Relaxed structures: Ba2V3O9

Biaxial strain was applied to Ba2V3O9 in the (001) plane. Positive strain is tensile. The atoms and the rest of the lattice relaxed, so that the only stress is the imposed one.

Ba2V3O9 (P21), spin-polarized, relaxed in HSE12:
{"group": "P2_1", "cell": {"a": 8.415, "b": 5.862, "c": 9.359, "beta": 114.6}, "sites": [["Ba", "2a", 0.1972, 0.9707, 0.7311], ["Ba", "2a", 0.2096, 0.5037, 0.0894], ["O", "2a", 0.0039, 0.5494, 0.5727], ["O", "2a", 0.0127, 0.771, 0.2006], ["O", "2a", 0.0235, 0.2242, 0.1783], ["O", "2a", 0.2929, 0.9901, 0.0499], ["O", "2a", 0.3249, 0.9915, 0.4195], ["O", "2a", 0.3428, 0.5072, 0.4218], ["O", "2a", 0.3659, 0.5143, 0.894], ["O", "2a", 0.4676, 0.2499, 0.6983], ["O", "2a", 0.4777, 0.7412, 0.6982], ["V", "2a", 0.0891, 0.0076, 0.3062], ["V", "2a", 0.4821, 0.7167, 0.4889], ["V", "2a", 0.4953, 0.997, 0.1883]]}

Ba2V3O9 (P21), -1% biaxial strain in the (001) plane, spin-polarized, relaxed in r2SCAN:
{"group": "P2_1", "cell": {"a": 8.231, "b": 5.838, "c": 9.383, "beta": 114.1}, "sites": [["Ba", "2a", 0.2008, 0.5034, 0.0879], ["Ba", "2a", 0.2061, 0.9794, 0.7303], ["O", "2a", 0.0077, 0.7696, 0.1998], ["O", "2a", 0.0174, 0.2285, 0.1857], ["O", "2a", 0.0255, 0.5384, 0.5726], ["O", "2a", 0.2717, 0.9935, 0.0477], ["O", "2a", 0.32, 0.9924, 0.4304], ["O", "2a", 0.3361, 0.5039, 0.4276], ["O", "2a", 0.38, 0.5134, 0.9074], ["O", "2a", 0.4797, 0.2484, 0.7042], ["O", "2a", 0.4879, 0.7434, 0.7027], ["V", "2a", 0.0802, 0.006, 0.311], ["V", "2a", 0.4802, 0.7161, 0.4891], ["V", "2a", 0.4819, 0.9982, 0.1818]]}

Ba2V3O9 (P21), -1% biaxial strain in the (001) plane, spin-polarized, relaxed in PBEsol:
{"group": "P2_1", "cell": {"a": 8.307, "b": 5.726, "c": 9.332, "beta": 114.47}, "sites": [["Ba", "2a", 0.1995, 0.9738, 0.7303], ["Ba", "2a", 0.2081, 0.5033, 0.0908], ["O", "2a", 0.0078, 0.7638, 0.1972], ["O", "2a", 0.0159, 0.2301, 0.1763], ["O", "2a", 0.0168, 0.5481, 0.5737], ["O", "2a", 0.2831, 0.9957, 0.0477], ["O", "2a", 0.3224, 0.9914, 0.4213], ["O", "2a", 0.3392, 0.4969, 0.4226], ["O", "2a", 0.3678, 0.5152, 0.9005], ["O", "2a", 0.4716, 0.243, 0.7007], ["O", "2a", 0.4763, 0.7465, 0.6973], ["V", "2a", 0.0832, 0.0072, 0.306], ["V", "2a", 0.482, 0.7213, 0.4889], ["V", "2a", 0.4918, 0.9981, 0.1853]]}

Ba2V3O9 (P21), -1% biaxial strain in the (001) plane, spin-polarized, relaxed in r2SCAN+rVV10:
{"group": "P2_1", "cell": {"a": 8.05, "b": 5.855, "c": 9.308, "beta": 113.97}, "sites": [["Ba", "2a", 0.1916, 0.5038, 0.0866], ["Ba", "2a", 0.2154, 0.9827, 0.7328], ["O", "2a", 0.0021, 0.7715, 0.2018], ["O", "2a", 0.0135, 0.2286, 0.1918], ["O", "2a", 0.0392, 0.5342, 0.5697], ["O", "2a", 0.2528, 0.9933, 0.0461], ["O", "2a", 0.317, 0.9918, 0.4393], ["O", "2a", 0.3323, 0.5037, 0.4307], ["O", "2a", 0.3969, 0.5133, 0.9224], ["O", "2a", 0.4885, 0.2502, 0.7088], ["O", "2a", 0.4973, 0.7423, 0.7074], ["V", "2a", 0.0733, 0.0053, 0.3161], ["V", "2a", 0.4698, 0.9984, 0.1755], ["V", "2a", 0.479, 0.7156, 0.4893]]}

Ba2V3O9 (P21), -1% biaxial strain in the (001) plane, spin-polarized, relaxed in HSE12:
{"group": "P2_1", "cell": {"a": 8.322, "b": 5.807, "c": 9.384, "beta": 114.24}, "sites": [["Ba", "2a", 0.1986, 0.9757, 0.7295], ["Ba", "2a", 0.2082, 0.5035, 0.089], ["O", "2a", 0.0116, 0.5437, 0.5742], ["O", "2a", 0.0125, 0.7696, 0.2], ["O", "2a", 0.0217, 0.2265, 0.181], ["O", "2a", 0.2892, 0.9928, 0.0494], ["O", "2a", 0.323, 0.9925, 0.4226], ["O", "2a", 0.3409, 0.5051, 0.4247], ["O", "2a", 0.3663, 0.5125, 0.8947], ["O", "2a", 0.4721, 0.2485, 0.7005], ["O", "2a", 0.4797, 0.7425, 0.6992], ["V", "2a", 0.0861, 0.007, 0.307], ["V", "2a", 0.4814, 0.7171, 0.4891], ["V", "2a", 0.4927, 0.9975, 0.187]]}

Ba2V3O9 (P21), -1% biaxial strain in the (001) plane, spin-polarized, relaxed in HSE06:
{"group": "P2_1", "cell": {"a": 8.354, "b": 5.818, "c": 9.401, "beta": 114.25}, "sites": [["Ba", "2a", 0.1977, 0.9747, 0.7293], ["Ba", "2a", 0.2087, 0.5037, 0.0888], ["O", "2a", 0.0102, 0.5455, 0.5739], ["O", "2a", 0.0127, 0.7694, 0.2001], ["O", "2a", 0.0221, 0.2267, 0.1801], ["O", "2a", 0.2905, 0.9924, 0.0493], ["O", "2a", 0.3235, 0.9924, 0.4219], ["O", "2a", 0.3403, 0.5053, 0.4241], ["O", "2a", 0.365, 0.5126, 0.8938], ["O", "2a", 0.4712, 0.2479, 0.7], ["O", "2a", 0.4789, 0.7427, 0.6987], ["V", "2a", 0.0869, 0.0074, 0.3067], ["V", "2a", 0.4811, 0.7165, 0.4889], ["V", "2a", 0.4937, 0.9973, 0.1875]]}

Ba2V3O9 (P21), -0.5% biaxial strain in the (001) plane, spin-polarized, relaxed in r2SCAN:
{"group": "P2_1", "cell": {"a": 8.273, "b": 5.867, "c": 9.366, "beta": 114.27}, "sites": [["Ba", "2a", 0.2019, 0.5037, 0.0886], ["Ba", "2a", 0.2055, 0.9767, 0.7314], ["O", "2a", 0.0073, 0.7702, 0.2], ["O", "2a", 0.0182, 0.2272, 0.184], ["O", "2a", 0.0217, 0.5419, 0.5718], ["O", "2a", 0.2736, 0.9917, 0.0486], ["O", "2a", 0.321, 0.9917, 0.4284], ["O", "2a", 0.3369, 0.5051, 0.426], ["O", "2a", 0.3803, 0.5145, 0.9077], ["O", "2a", 0.4766, 0.2488, 0.703], ["O", "2a", 0.4866, 0.7429, 0.7022], ["V", "2a", 0.0816, 0.0064, 0.3103], ["V", "2a", 0.4807, 0.7158, 0.489], ["V", "2a", 0.4833, 0.9978, 0.1826]]}

Ba2V3O9 (P21), -0.5% biaxial strain in the (001) plane, spin-polarized, relaxed in PBEsol:
{"group": "P2_1", "cell": {"a": 8.349, "b": 5.755, "c": 9.318, "beta": 114.65}, "sites": [["Ba", "2a", 0.1988, 0.9714, 0.7313], ["Ba", "2a", 0.2089, 0.5033, 0.0911], ["O", "2a", 0.0079, 0.7646, 0.1975], ["O", "2a", 0.0128, 0.5511, 0.5728], ["O", "2a", 0.0167, 0.229, 0.1749], ["O", "2a", 0.2849, 0.9946, 0.0483], ["O", "2a", 0.3234, 0.991, 0.4195], ["O", "2a", 0.3402, 0.4978, 0.4213], ["O", "2a", 0.3679, 0.5159, 0.9003], ["O", "2a", 0.4693, 0.2436, 0.6996], ["O", "2a", 0.4748, 0.746, 0.6966], ["V", "2a", 0.0847, 0.0075, 0.3056], ["V", "2a", 0.4823, 0.7211, 0.4888], ["V", "2a", 0.4931, 0.9979, 0.1861]]}

Ba2V3O9 (P21), -0.5% biaxial strain in the (001) plane, spin-polarized, relaxed in r2SCAN+rVV10:
{"group": "P2_1", "cell": {"a": 8.091, "b": 5.885, "c": 9.286, "beta": 114.11}, "sites": [["Ba", "2a", 0.1929, 0.5042, 0.0875], ["Ba", "2a", 0.215, 0.9803, 0.734], ["O", "2a", 0.0013, 0.7722, 0.2014], ["O", "2a", 0.0142, 0.2275, 0.1903], ["O", "2a", 0.0355, 0.5371, 0.5689], ["O", "2a", 0.2545, 0.9913, 0.0471], ["O", "2a", 0.3178, 0.9911, 0.4374], ["O", "2a", 0.333, 0.5051, 0.4291], ["O", "2a", 0.3979, 0.5144, 0.9233], ["O", "2a", 0.4851, 0.2507, 0.7077], ["O", "2a", 0.496, 0.7419, 0.7071], ["V", "2a", 0.0744, 0.0054, 0.3154], ["V", "2a", 0.4711, 0.9981, 0.1762], ["V", "2a", 0.4796, 0.7153, 0.4893]]}

Ba2V3O9 (P21), -0.5% biaxial strain in the (001) plane, spin-polarized, relaxed in HSE12:
{"group": "P2_1", "cell": {"a": 8.364, "b": 5.837, "c": 9.37, "beta": 114.41}, "sites": [["Ba", "2a", 0.198, 0.9731, 0.7304], ["Ba", "2a", 0.2088, 0.5037, 0.0893], ["O", "2a", 0.0079, 0.5467, 0.5734], ["O", "2a", 0.0124, 0.7703, 0.2003], ["O", "2a", 0.0226, 0.2253, 0.1796], ["O", "2a", 0.2909, 0.9913, 0.0498], ["O", "2a", 0.3239, 0.992, 0.4211], ["O", "2a", 0.3418, 0.5062, 0.4233], ["O", "2a", 0.3663, 0.5134, 0.8946], ["O", "2a", 0.4698, 0.2492, 0.6994], ["O", "2a", 0.4788, 0.7418, 0.6988], ["V", "2a", 0.0875, 0.0073, 0.3066], ["V", "2a", 0.4817, 0.7169, 0.489], ["V", "2a", 0.4939, 0.9973, 0.1876]]}

Ba2V3O9 (P21), -0.5% biaxial strain in the (001) plane, spin-polarized, relaxed in HSE06:
{"group": "P2_1", "cell": {"a": 8.396, "b": 5.848, "c": 9.386, "beta": 114.42}, "sites": [["Ba", "2a", 0.1969, 0.9717, 0.7302], ["Ba", "2a", 0.2093, 0.5038, 0.089], ["O", "2a", 0.0064, 0.5494, 0.5731], ["O", "2a", 0.0129, 0.7702, 0.2007], ["O", "2a", 0.0232, 0.2253, 0.1785], ["O", "2a", 0.2923, 0.991, 0.0492], ["O", "2a", 0.3246, 0.9919, 0.4206], ["O", "2a", 0.3408, 0.5064, 0.4226], ["O", "2a", 0.3645, 0.5134, 0.8933], ["O", "2a", 0.4692, 0.2484, 0.6991], ["O", "2a", 0.4781, 0.742, 0.6984], ["V", "2a", 0.0885, 0.0079, 0.3064], ["V", "2a", 0.4813, 0.7161, 0.4886], ["V", "2a", 0.4949, 0.997, 0.1881]]}

Ba2V3O9 (P21), +0.5% biaxial strain in the (001) plane, spin-polarized, relaxed in r2SCAN:
{"group": "P2_1", "cell": {"a": 8.356, "b": 5.926, "c": 9.337, "beta": 114.58}, "sites": [["Ba", "2a", 0.2037, 0.5042, 0.0892], ["Ba", "2a", 0.2041, 0.9721, 0.733], ["O", "2a", 0.007, 0.772, 0.2], ["O", "2a", 0.0141, 0.5476, 0.5705], ["O", "2a", 0.02, 0.2252, 0.1812], ["O", "2a", 0.2773, 0.9881, 0.0498], ["O", "2a", 0.3229, 0.9907, 0.425], ["O", "2a", 0.3384, 0.5075, 0.4231], ["O", "2a", 0.3804, 0.5156, 0.9073], ["O", "2a", 0.4713, 0.25, 0.7006], ["O", "2a", 0.4844, 0.7419, 0.7014], ["V", "2a", 0.0844, 0.0071, 0.3092], ["V", "2a", 0.4814, 0.7154, 0.4888], ["V", "2a", 0.486, 0.9971, 0.1842]]}

Ba2V3O9 (P21), +0.5% biaxial strain in the (001) plane, spin-polarized, relaxed in PBEsol:
{"group": "P2_1", "cell": {"a": 8.433, "b": 5.813, "c": 9.296, "beta": 114.98}, "sites": [["Ba", "2a", 0.1968, 0.9664, 0.7324], ["Ba", "2a", 0.2104, 0.503, 0.0912], ["O", "2a", 0.0053, 0.5561, 0.5715], ["O", "2a", 0.0083, 0.7662, 0.1982], ["O", "2a", 0.0185, 0.2268, 0.1724], ["O", "2a", 0.2885, 0.9924, 0.0492], ["O", "2a", 0.3254, 0.9902, 0.4165], ["O", "2a", 0.3419, 0.4998, 0.4188], ["O", "2a", 0.3673, 0.5172, 0.8991], ["O", "2a", 0.4651, 0.245, 0.6974], ["O", "2a", 0.4726, 0.7451, 0.6956], ["V", "2a", 0.0877, 0.0081, 0.3047], ["V", "2a", 0.4826, 0.7206, 0.4884], ["V", "2a", 0.4957, 0.9976, 0.1879]]}

Ba2V3O9 (P21), +0.5% biaxial strain in the (001) plane, spin-polarized, relaxed in r2SCAN+rVV10:
{"group": "P2_1", "cell": {"a": 8.172, "b": 5.944, "c": 9.252, "beta": 114.38}, "sites": [["Ba", "2a", 0.1952, 0.5049, 0.0889], ["Ba", "2a", 0.2139, 0.9761, 0.7357], ["O", "2a", 0.0004, 0.7738, 0.2008], ["O", "2a", 0.0158, 0.2256, 0.1875], ["O", "2a", 0.0281, 0.5422, 0.5675], ["O", "2a", 0.2583, 0.9876, 0.0488], ["O", "2a", 0.3196, 0.9898, 0.4337], ["O", "2a", 0.3342, 0.5078, 0.4264], ["O", "2a", 0.3988, 0.5158, 0.9239], ["O", "2a", 0.4792, 0.2516, 0.7054], ["O", "2a", 0.4937, 0.7412, 0.7065], ["V", "2a", 0.0771, 0.0059, 0.3141], ["V", "2a", 0.4738, 0.9974, 0.1777], ["V", "2a", 0.4805, 0.7148, 0.4891]]}

Ba2V3O9 (P21), +0.5% biaxial strain in the (001) plane, spin-polarized, relaxed in HSE12:
{"group": "P2_1", "cell": {"a": 8.449, "b": 5.895, "c": 9.345, "beta": 114.73}, "sites": [["Ba", "2a", 0.1964, 0.968, 0.7315], ["Ba", "2a", 0.2099, 0.5038, 0.0894], ["O", "2a", 0.001, 0.5521, 0.572], ["O", "2a", 0.0129, 0.7721, 0.2012], ["O", "2a", 0.0246, 0.2229, 0.1772], ["O", "2a", 0.2943, 0.9885, 0.05], ["O", "2a", 0.3257, 0.9911, 0.4187], ["O", "2a", 0.3432, 0.5086, 0.4206], ["O", "2a", 0.3659, 0.5149, 0.8936], ["O", "2a", 0.4659, 0.251, 0.6974], ["O", "2a", 0.4775, 0.7405, 0.6981], ["V", "2a", 0.0904, 0.0079, 0.306], ["V", "2a", 0.4823, 0.7164, 0.4888], ["V", "2a", 0.4961, 0.9968, 0.1888]]}

Ba2V3O9 (P21), +0.5% biaxial strain in the (001) plane, spin-polarized, relaxed in HSE06:
{"group": "P2_1", "cell": {"a": 8.481, "b": 5.906, "c": 9.363, "beta": 114.76}, "sites": [["Ba", "2a", 0.1953, 0.9668, 0.7312], ["Ba", "2a", 0.2104, 0.5038, 0.0889], ["O", "2a", 0.0005, 0.0542, 0.4282], ["O", "2a", 0.0132, 0.772, 0.2014], ["O", "2a", 0.0251, 0.2231, 0.1762], ["O", "2a", 0.2956, 0.9882, 0.0497], ["O", "2a", 0.3263, 0.991, 0.418], ["O", "2a", 0.3424, 0.5087, 0.4198], ["O", "2a", 0.3643, 0.5149, 0.8925], ["O", "2a", 0.465, 0.2502, 0.6968], ["O", "2a", 0.4766, 0.7407, 0.6976], ["V", "2a", 0.0913, 0.0084, 0.3057], ["V", "2a", 0.4819, 0.7158, 0.4884], ["V", "2a", 0.4971, 0.9966, 0.1894]]}

Ba2V3O9 (P21), +1% biaxial strain in the (001) plane, spin-polarized, relaxed in r2SCAN:
{"group": "P2_1", "cell": {"a": 8.398, "b": 5.956, "c": 9.325, "beta": 114.73}, "sites": [["Ba", "2a", 0.2035, 0.9697, 0.7336], ["Ba", "2a", 0.2044, 0.5044, 0.0894], ["O", "2a", 0.0072, 0.7729, 0.2002], ["O", "2a", 0.0105, 0.5501, 0.5698], ["O", "2a", 0.021, 0.2242, 0.18], ["O", "2a", 0.279, 0.9864, 0.0502], ["O", "2a", 0.3238, 0.9902, 0.4236], ["O", "2a", 0.3391, 0.5087, 0.4219], ["O", "2a", 0.3804, 0.5163, 0.9071], ["O", "2a", 0.469, 0.2507, 0.6995], ["O", "2a", 0.4836, 0.7413, 0.7011], ["V", "2a", 0.0859, 0.0074, 0.3087], ["V", "2a", 0.4818, 0.7152, 0.4887], ["V", "2a", 0.4871, 0.9968, 0.1849]]}

Ba2V3O9 (P21), +1% biaxial strain in the (001) plane, spin-polarized, relaxed in PBEsol:
{"group": "P2_1", "cell": {"a": 8.474, "b": 5.842, "c": 9.284, "beta": 115.13}, "sites": [["Ba", "2a", 0.1962, 0.9636, 0.733], ["Ba", "2a", 0.2107, 0.5028, 0.0911], ["O", "2a", 0.002, 0.5585, 0.5707], ["O", "2a", 0.0086, 0.767, 0.1989], ["O", "2a", 0.0195, 0.2256, 0.1715], ["O", "2a", 0.2897, 0.9914, 0.0493], ["O", "2a", 0.3262, 0.9898, 0.4158], ["O", "2a", 0.3427, 0.5009, 0.4178], ["O", "2a", 0.3678, 0.5182, 0.8992], ["O", "2a", 0.4638, 0.246, 0.6967], ["O", "2a", 0.4723, 0.7445, 0.6954], ["V", "2a", 0.0891, 0.0083, 0.3046], ["V", "2a", 0.4828, 0.7203, 0.4883], ["V", "2a", 0.4963, 0.9975, 0.1882]]}

Ba2V3O9 (P21), +1% biaxial strain in the (001) plane, spin-polarized, relaxed in r2SCAN+rVV10:
{"group": "P2_1", "cell": {"a": 8.213, "b": 5.973, "c": 9.236, "beta": 114.5}, "sites": [["Ba", "2a", 0.1961, 0.5052, 0.0893], ["Ba", "2a", 0.2136, 0.9744, 0.7366], ["O", "2a", 0.0002, 0.7748, 0.2006], ["O", "2a", 0.0167, 0.2248, 0.1864], ["O", "2a", 0.0244, 0.5441, 0.5667], ["O", "2a", 0.2601, 0.9856, 0.0496], ["O", "2a", 0.3205, 0.9893, 0.4321], ["O", "2a", 0.3349, 0.5093, 0.4252], ["O", "2a", 0.3993, 0.5162, 0.9242], ["O", "2a", 0.4765, 0.2522, 0.7043], ["O", "2a", 0.4929, 0.7408, 0.7064], ["V", "2a", 0.0785, 0.0061, 0.3135], ["V", "2a", 0.4749, 0.997, 0.1783], ["V", "2a", 0.4809, 0.7146, 0.4891]]}

Ba2V3O9 (P21), +1% biaxial strain in the (001) plane, spin-polarized, relaxed in HSE12:
{"group": "P2_1", "cell": {"a": 8.491, "b": 5.925, "c": 9.334, "beta": 114.89}, "sites": [["Ba", "2a", 0.1955, 0.9652, 0.7319], ["Ba", "2a", 0.2104, 0.5037, 0.0892], ["O", "2a", 0.0022, 0.0542, 0.4286], ["O", "2a", 0.0132, 0.773, 0.2016], ["O", "2a", 0.0256, 0.2218, 0.1762], ["O", "2a", 0.2958, 0.9872, 0.05], ["O", "2a", 0.3265, 0.9907, 0.4178], ["O", "2a", 0.3439, 0.5099, 0.4194], ["O", "2a", 0.3657, 0.5158, 0.8931], ["O", "2a", 0.4643, 0.252, 0.6965], ["O", "2a", 0.4772, 0.7399, 0.6979], ["V", "2a", 0.0918, 0.0082, 0.3057], ["V", "2a", 0.4826, 0.7163, 0.4886], ["V", "2a", 0.497, 0.9966, 0.1893]]}

Ba2V3O9 (P21), +1% biaxial strain in the (001) plane, spin-polarized, relaxed in HSE06:
{"group": "P2_1", "cell": {"a": 8.523, "b": 5.936, "c": 9.351, "beta": 114.91}, "sites": [["Ba", "2a", 0.1946, 0.9642, 0.7316], ["Ba", "2a", 0.2107, 0.5036, 0.0888], ["O", "2a", 0.0035, 0.0559, 0.4289], ["O", "2a", 0.0135, 0.7729, 0.2018], ["O", "2a", 0.0259, 0.222, 0.1754], ["O", "2a", 0.2969, 0.987, 0.0496], ["O", "2a", 0.327, 0.9908, 0.4173], ["O", "2a", 0.3432, 0.5101, 0.4187], ["O", "2a", 0.3643, 0.5157, 0.8921], ["O", "2a", 0.4637, 0.2515, 0.696], ["O", "2a", 0.4766, 0.7401, 0.6976], ["V", "2a", 0.0926, 0.0086, 0.3056], ["V", "2a", 0.4822, 0.7157, 0.4884], ["V", "2a", 0.4978, 0.9965, 0.1897]]}

Ba2V3O9 (P21), +1% biaxial strain in the (001) plane, other dimensions held, spin-polarized, relaxed in r2SCAN:
{"group": "P2_1", "cell": {"a": 8.398, "b": 5.956, "c": 9.366, "beta": 114.65}, "sites": [["Ba", "2a", 0.2018, 0.9696, 0.7327], ["Ba", "2a", 0.2052, 0.5046, 0.0891], ["O", "2a", 0.0082, 0.7726, 0.2004], ["O", "2a", 0.0098, 0.5501, 0.5706], ["O", "2a", 0.0218, 0.2241, 0.1799], ["O", "2a", 0.2814, 0.9868, 0.0503], ["O", "2a", 0.324, 0.9901, 0.4232], ["O", "2a", 0.3392, 0.5086, 0.4218], ["O", "2a", 0.3768, 0.5168, 0.9035], ["O", "2a", 0.4688, 0.2507, 0.6989], ["O", "2a", 0.483, 0.7411, 0.7002], ["V", "2a", 0.0865, 0.0074, 0.3083], ["V", "2a", 0.4817, 0.715, 0.4886], ["V", "2a", 0.4886, 0.9969, 0.186]]}

Ba2V3O9 (P21), +1% biaxial strain in the (001) plane, other dimensions held, spin-polarized, relaxed in PBEsol:
{"group": "P2_1", "cell": {"a": 8.475, "b": 5.842, "c": 9.324, "beta": 115.04}, "sites": [["Ba", "2a", 0.1946, 0.9636, 0.7321], ["Ba", "2a", 0.2113, 0.5032, 0.0906], ["O", "2a", 0.0014, 0.5585, 0.5714], ["O", "2a", 0.0098, 0.7667, 0.1992], ["O", "2a", 0.0204, 0.2255, 0.1716], ["O", "2a", 0.2922, 0.9918, 0.0491], ["O", "2a", 0.3264, 0.9899, 0.4157], ["O", "2a", 0.3428, 0.5008, 0.4178], ["O", "2a", 0.364, 0.5181, 0.8954], ["O", "2a", 0.4638, 0.2461, 0.6963], ["O", "2a", 0.4719, 0.7442, 0.6946], ["V", "2a", 0.0897, 0.0084, 0.3042], ["V", "2a", 0.4825, 0.7202, 0.4882], ["V", "2a", 0.4977, 0.9976, 0.1893]]}

Ba2V3O9 (P21), +1% biaxial strain in the (001) plane, other dimensions held, spin-polarized, relaxed in r2SCAN+rVV10:
{"group": "P2_1", "cell": {"a": 8.213, "b": 5.973, "c": 9.284, "beta": 114.46}, "sites": [["Ba", "2a", 0.1969, 0.5054, 0.089], ["Ba", "2a", 0.2117, 0.974, 0.7354], ["O", "2a", 0.0014, 0.7745, 0.2009], ["O", "2a", 0.0175, 0.2247, 0.1861], ["O", "2a", 0.0239, 0.5447, 0.5679], ["O", "2a", 0.2625, 0.9858, 0.0495], ["O", "2a", 0.3207, 0.9893, 0.4318], ["O", "2a", 0.335, 0.5092, 0.4251], ["O", "2a", 0.3953, 0.5165, 0.9201], ["O", "2a", 0.4764, 0.2521, 0.7037], ["O", "2a", 0.4923, 0.7405, 0.7054], ["V", "2a", 0.079, 0.0063, 0.3129], ["V", "2a", 0.4764, 0.9971, 0.1796], ["V", "2a", 0.4808, 0.7145, 0.489]]}

Ba2V3O9 (P21), +1% biaxial strain in the (001) plane, other dimensions held, spin-polarized, relaxed in HSE12:
{"group": "P2_1", "cell": {"a": 8.491, "b": 5.925, "c": 9.371, "beta": 114.78}, "sites": [["Ba", "2a", 0.1946, 0.9658, 0.7314], ["Ba", "2a", 0.2108, 0.504, 0.089], ["O", "2a", 0.0027, 0.0538, 0.4282], ["O", "2a", 0.0141, 0.7728, 0.2019], ["O", "2a", 0.0263, 0.2218, 0.1766], ["O", "2a", 0.2977, 0.9875, 0.0503], ["O", "2a", 0.3267, 0.9908, 0.4178], ["O", "2a", 0.344, 0.5098, 0.4194], ["O", "2a", 0.3634, 0.5155, 0.8909], ["O", "2a", 0.4642, 0.2521, 0.6962], ["O", "2a", 0.4767, 0.7396, 0.6973], ["V", "2a", 0.0923, 0.0081, 0.3057], ["V", "2a", 0.4824, 0.7162, 0.4886], ["V", "2a", 0.4981, 0.9967, 0.1901]]}

Ba2V3O9 (P21), +1% biaxial strain in the (001) plane, other dimensions held, spin-polarized, relaxed in HSE06:
{"group": "P2_1", "cell": {"a": 8.523, "b": 5.936, "c": 9.39, "beta": 114.8}, "sites": [["Ba", "2a", 0.1936, 0.9648, 0.731], ["Ba", "2a", 0.2111, 0.5039, 0.0885], ["O", "2a", 0.004, 0.0555, 0.4285], ["O", "2a", 0.0145, 0.7727, 0.2022], ["O", "2a", 0.0267, 0.222, 0.1758], ["O", "2a", 0.299, 0.9873, 0.0498], ["O", "2a", 0.3271, 0.9909, 0.4173], ["O", "2a", 0.3433, 0.51, 0.4187], ["O", "2a", 0.3617, 0.5153, 0.8895], ["O", "2a", 0.4637, 0.2516, 0.6957], ["O", "2a", 0.4761, 0.7398, 0.6969], ["V", "2a", 0.0931, 0.0085, 0.3055], ["V", "2a", 0.4821, 0.7156, 0.4883], ["V", "2a", 0.499, 0.9966, 0.1906]]}
